Pt2Ni3Si4 (P3m1)

The starting structure is that of NiSi2 (Fm-3m), with 1/3 of the Si replaced by Pt in one ordered arrangement.

Method
Our DFT code relaxed the cell in r2SCAN, with our DFT code's soft PAW datasets, plane waves to 500 eV, Gaussian smearing of 0.1 eV. A copy was also relaxed with the hybrid HSE06 (our DFT code), PBEsol (our DFT code) and the machine-learned potential PET-OMat-S.

Computing times, on virtual CPUs of a shared AMD EPYC server
Method | k-points | One run
r2SCAN (our DFT code) | 11×11×3 | 58 s on 1 CPU
r2SCAN (VASP) | 11×11×3 | not given
PBEsol (our DFT code) | 11×11×3 | 40 s on 1 CPU
mBEEF (VASP) | 11×11×3 | not given
r2SCAN+rVV10 (our DFT code) | 11×11×3 | 44 s on 1 CPU
HISS (our DFT code) | 10×10×3 | 68 s on 6 CPUs
HSE06 (our DFT code) | 10×10×3 | 59 s on 6 CPUs
PET-OMat-S | n/a | under 1 s on 1 CPU
One run is the wall time to compute the 9-atom cell from scratch, at fixed geometry with those k-points, plus any analysis of its bands, orbitals and charges, which differs between methods.

A machine-learned potential finds that this structure, once disturbed, distorts and gains at least 21 meV per atom. The properties listed below are for a state with no moment on Ni. HSE06 tends to make a metal's bands too wide and its moments too large, so a GGA is often nearer to measurement. The density of states is a broadened average over interpolated bands, and can be 20% or more from the value at the Fermi level itself.

Structure
data_Pt2Ni3Si4
_symmetry_space_group_name_H-M 'P3m1'
_symmetry_Int_Tables_number 156
_cell_length_a 3.621
_cell_length_b 3.621
_cell_length_c 11.008
_cell_angle_alpha 90
_cell_angle_beta 90
_cell_angle_gamma 120
loop_
_atom_site_label
_atom_site_fract_x
_atom_site_fract_y
_atom_site_fract_z
Si1 0.6667 0.3333 0.903
Si2 0 0 0.7668
Si3 0.6667 0.3333 0.4379
Si4 0.3333 0.6667 0.098
Ni1 0 0 0.9768
Ni2 0.6667 0.3333 0.6978
Ni3 0.3333 0.6667 0.3442
Pt1 0.3333 0.6667 0.5685
Pt2 0 0 0.207

Properties
Property | r2SCAN | HSE06 | PBEsol | PET-OMat-S
Formation energy (eV/atom) | −0.352 | −0.396 | −0.406 | −0.362
Volume per atom (Å³) | 13.89 | 13.78 | 13.76 | 14.22
Bulk modulus (GPa) | n/a | n/a | n/a | 148
Density of states at E_F (states/eV per atom) | 0.45 | 0.27 | 0.47 | n/a

It has no band gap in r2SCAN. It has none in HISS or HSE06 either.

Stability
At 0 K, PET-OMat-S finds it unstable, with imaginary vibration in a supercell of 36 atoms (down to 55i cm⁻¹).